Crystal record: Ta2CSi (Pmn21)

This crystal was derived from Mo2CSi (Pmn21; itself made from TiSi by substitution) by replacing Mo by Ta.

Method
The DFT code relaxed the cell in r2SCAN, with the DFT code's soft PAW datasets, plane waves to 500 eV, Gaussian smearing of 0.1 eV. A copy was also relaxed with PBEsol.

Computing times, on virtual CPUs of a shared Intel Xeon server
Method | k-points | One run
r2SCAN | 12×6×7 | 3.4 min on 1 CPU
PBEsol | 12×6×7 | 2.1 min on 1 CPU
r2SCAN+SOC | 12×6×7 | 3.8 min on 2 CPUs
HSE06 | 10×5×6 | 2.7 min on 4 CPUs
HSEsol+SOC | 10×5×6 | 6.7 min on 16 CPUs
One run is the wall time to compute the 8-atom cell from scratch, at fixed geometry with those k-points, plus any analysis of its bands, orbitals and charges, which differs between methods.

The formation energy's elemental references include diamond-cubic C. The resistivity is only the part that phonons cause in a perfect, ordered crystal, by the Boltzmann equation with harmonic phonons and no thermal expansion. In tests, half of 74 compounds measured 1.1 to 2 times r2SCAN's value, or 1.2 to 2.1 times PBEsol's, in part from their defects. A quarter measured more, carbides often several times as much, and a few about a third less than was computed. Spin-orbit coupling is left out, and can matter with Ta: in tests with Ta, W, Re, Ir and Pt, leaving it out put the resistivity 4 to 36% low. The mean over directions is the inverse of the mean conductivity, and is near a polycrystal's value.

Structure
The crystal is orthorhombic (Pmn21). Its primitive cell in POSCAR format:
Ta2CSi
1.0
3.0462 0 0
0 6.8503 0
0 0 5.4083
C Si Ta
2 2 4
Direct
0.5 0.3273 0.2521
0 0.6727 0.7521
0 0.1974 0.8203
0.5 0.8026 0.3203
0 0.1236 0.3199
0.5 0.4794 0.6077
0.5 0.8764 0.8199
0 0.5206 0.1077

Properties
Property | r2SCAN | PBEsol
Formation energy (eV/atom) | −0.412 | −0.424
Volume per atom (Å³) | 14.11 | 13.85
Resistivity from phonons at 300 K (mean over directions), in μΩ cm | 37.2 | 33.8
Bulk modulus (GPa) | n/a | 204

It has no band gap in r2SCAN, and the states at the Fermi level are mainly Ta d. It has none in HSE06 or HSEsol+SOC either.

Stability
At 0 K, r2SCAN finds no imaginary vibration in a supercell of 128 atoms.